Computed properties of Y3LuSi6N8O6 (Cm)

Y3LuSi6N8O6 was derived from Y2Si3N4O3 (P-421m) by replacing 25% of the Y by Sc in an ordered pattern, then replacing Sc by Lu.

Method
We optimised the atoms and lattice with plane-wave PBEsol in VASP, keeping the symmetry. We then ran the hybrid HSE06 (VASP) on the result. For comparison we relaxed it with the machine-learned potential MACE-MPA-0.

Computing times, on virtual CPUs of a shared server
Method | k-points | One run
PBEsol (VASP) | 3×3×5 | 4 min on 2 CPUs
r2SCAN (VASP) | 3×3×5 | 5.2 min on 4 CPUs
HSE06 (VASP) | 2×2×3 | 9 min on 12 CPUs
MACE-MPA-0 | n/a | under 1 s on 1 CPU
One run is the wall time to compute the 24-atom cell from scratch, at fixed geometry with those k-points, plus any analysis of its bands, orbitals and charges, which differs between methods.

The HSE06 k-mesh misses a band edge, which was reached by a step of 0.19 eV along the PBEsol bands.

Structure
Monoclinic, Cm (No. 8), with a = 10.688 Å, b = 10.715 Å, c = 4.871 Å, β = 90.1°
N 4b (0.2930, 0.1277, 0.785), 4b (0.2043, 0.3720, 0.790), 4b (0.1296, 0.2039, 0.214), 4b (0.3731, 0.2946, 0.209)
O 2a (0.3656, 0, 0.281), 4b (0.0009, 0.1297, 0.718), 2a (0.0014, 0, 0.190), 2a (0.4987, 0, 0.815), 2a (0.6298, 0, 0.283)
Si 2a (0.3522, 0, 0.944), 4b (0.0015, 0.1450, 0.055), 2a (0.6448, 0, 0.946), 4b (0.2501, 0.2496, 0.999)
Lu 2a (0.1709, 0, 0.503)
Y 4b (0.0001, 0.3301, 0.497), 2a (0.8312, 0, 0.505)

Properties
Method | Band gap (eV) | Formation energy (eV/atom) | Volume per atom (Å³) | Bulk modulus (GPa)
PBEsol | 2.67 | −2.214 | 11.62 | n/a
HSE06 | 4.08 | n/a | n/a | n/a
MACE-MPA-0 | n/a | −2.191 | 11.88 | 168

In PBEsol the gap is indirect; the valence edge is mainly N p.

Stability
At 0 K, MACE-MPA-0 finds no imaginary vibration in a supercell of 48 atoms.